Relaxed structures: Ca2CdZnSe4

Superlattices of Ca2CdZnSe4 and Ca2CdZnS4 were built with (100) interfaces. Each has n planes of Se and then n of S, and n was varied. Indices refer to the conventional cell of the ordered crystal (Pmm2). On the tetragonal axes of the simpler crystal in which Zn and Cd aren't told apart, (100) is of the type {100}. Each stands free: its atoms and lattice relaxed, so the two kinds of layer share one in-plane lattice. The two pure crystals are given unstrained, in the same structure.

Ca2CdZnSe4 (Pmm2), relaxed in SOGGA (VASP):
{"group": "Pmm2", "cell": {"a": 4.291, "b": 8.636, "c": 6.327}, "sites": [["Ca", "2h", 0.5, 0.2417, 0.5007], ["Cd", "1b", 0, 0.5, 0.0037], ["Se", "1c", 0.5, 0, 0.7964], ["Se", "1d", 0.5, 0.5, 0.7621], ["Se", "2g", 0, 0.2359, 0.2186], ["Zn", "1a", 0, 0, 0.9991]]}

Ca2CdZnSe2S2 (Pmm2), 1 + 1 superlattice, relaxed in PBEsol (VASP):
{"group": "Pmm2", "cell": {"a": 4.285, "b": 8.395, "c": 6.14}, "sites": [["Ca", "2h", 0.5, 0.2406, 0.4842], ["Cd", "1b", 0, 0.5, 0.012], ["S", "2g", 0, 0.2353, 0.2226], ["Se", "1c", 0.5, 0, 0.8001], ["Se", "1d", 0.5, 0.5, 0.7639], ["Zn", "1a", 0, 0, 0.0107]]}

Ca2CdZnSe2S2 (Pmm2), 1 + 1 superlattice, relaxed in r2SCAN (VASP):
{"group": "Pmm2", "cell": {"a": 4.32, "b": 8.486, "c": 6.18}, "sites": [["Ca", "2h", 0.5, 0.2401, 0.4849], ["Cd", "1b", 0, 0.5, 0.0107], ["S", "2g", 0, 0.2351, 0.2224], ["Se", "1c", 0.5, 0, 0.8007], ["Se", "1d", 0.5, 0.5, 0.7624], ["Zn", "1a", 0, 0, 0.0116]]}

Ca2CdZnSe2S2 (Pmm2), 1 + 1 superlattice, relaxed in SOGGA (VASP):
{"group": "Pmm2", "cell": {"a": 4.272, "b": 8.363, "c": 6.132}, "sites": [["Ca", "2h", 0.5, 0.2405, 0.484], ["Cd", "1b", 0, 0.5, 0.0123], ["S", "2g", 0, 0.2353, 0.2219], ["Se", "1c", 0.5, 0, 0.8008], ["Se", "1d", 0.5, 0.5, 0.7646], ["Zn", "1a", 0, 0, 0.0105]]}

Ca2CdZnSe2S2 (Pm), 2 + 2 superlattice, relaxed in PBEsol (VASP):
{"group": "Pm", "cell": {"a": 6.153, "b": 8.49, "c": 8.453, "beta": 91.08}, "sites": [["Ca", "2c", 0.4835, 0.2424, 0.2362], ["Ca", "2c", 0.5156, 0.2405, 0.7522], ["Cd", "1b", 0.0098, 0.5, 0.4964], ["Cd", "1b", 0.9843, 0.5, 0.0108], ["S", "1a", 0.203, 0, 0.2495], ["S", "1b", 0.2381, 0.5, 0.2502], ["S", "2c", 0.7804, 0.2347, 0.0066], ["Se", "1a", 0.2038, 0, 0.758], ["Se", "1b", 0.241, 0.5, 0.7628], ["Se", "2c", 0.7805, 0.2367, 0.4894], ["Zn", "1a", 0.0104, 0, 0.4913], ["Zn", "1a", 0.9897, 0, 0.0122]]}

Ca2CdZnSe2S2 (Pm), 2 + 2 superlattice, relaxed in r2SCAN (VASP):
{"group": "Pm", "cell": {"a": 6.181, "b": 8.577, "c": 8.544, "beta": 90.49}, "sites": [["Ca", "2c", 0.4848, 0.2419, 0.2397], ["Ca", "2c", 0.5147, 0.24, 0.755], ["Cd", "1b", 0.0097, 0.5, 0.4952], ["Cd", "1b", 0.9865, 0.5, 0.0096], ["S", "1a", 0.2021, 0, 0.247], ["S", "1b", 0.2393, 0.5, 0.2478], ["S", "2c", 0.7805, 0.2345, 0.0071], ["Se", "1a", 0.2026, 0, 0.755], ["Se", "1b", 0.2416, 0.5, 0.7593], ["Se", "2c", 0.7804, 0.2366, 0.4913], ["Zn", "1a", 0.0086, 0, 0.4893], ["Zn", "1a", 0.9891, 0, 0.0106]]}

Ca2CdZnS4 (Pmm2), relaxed in PBEsol (VASP):
{"group": "Pmm2", "cell": {"a": 4.134, "b": 8.325, "c": 5.997}, "sites": [["Ca", "2h", 0.5, 0.2412, 0.5008], ["Cd", "1b", 0, 0.5, 0.0036], ["S", "1c", 0.5, 0, 0.7976], ["S", "1d", 0.5, 0.5, 0.7599], ["S", "2g", 0, 0.2352, 0.2186], ["Zn", "1a", 0, 0, 0]]}

Ca2CdZnS4 (Pmm2), relaxed in r2SCAN (VASP):
{"group": "Pmm2", "cell": {"a": 4.171, "b": 8.402, "c": 6.045}, "sites": [["Ca", "2h", 0.5, 0.2407, 0.5009], ["Cd", "1b", 0, 0.5, 0.0028], ["S", "1c", 0.5, 0, 0.7983], ["S", "1d", 0.5, 0.5, 0.7588], ["S", "2g", 0, 0.235, 0.2186], ["Zn", "1a", 0, 0, 0.0012]]}

Ca2CdZnS4 (Pmm2), relaxed in SOGGA (VASP):
{"group": "Pmm2", "cell": {"a": 4.119, "b": 8.298, "c": 5.988}, "sites": [["Ca", "2h", 0.5, 0.2412, 0.5009], ["Cd", "1b", 0, 0.5, 0.0039], ["S", "1c", 0.5, 0, 0.7983], ["S", "1d", 0.5, 0.5, 0.7605], ["S", "2g", 0, 0.2351, 0.2179], ["Zn", "1a", 0, 0, 0.9998]]}
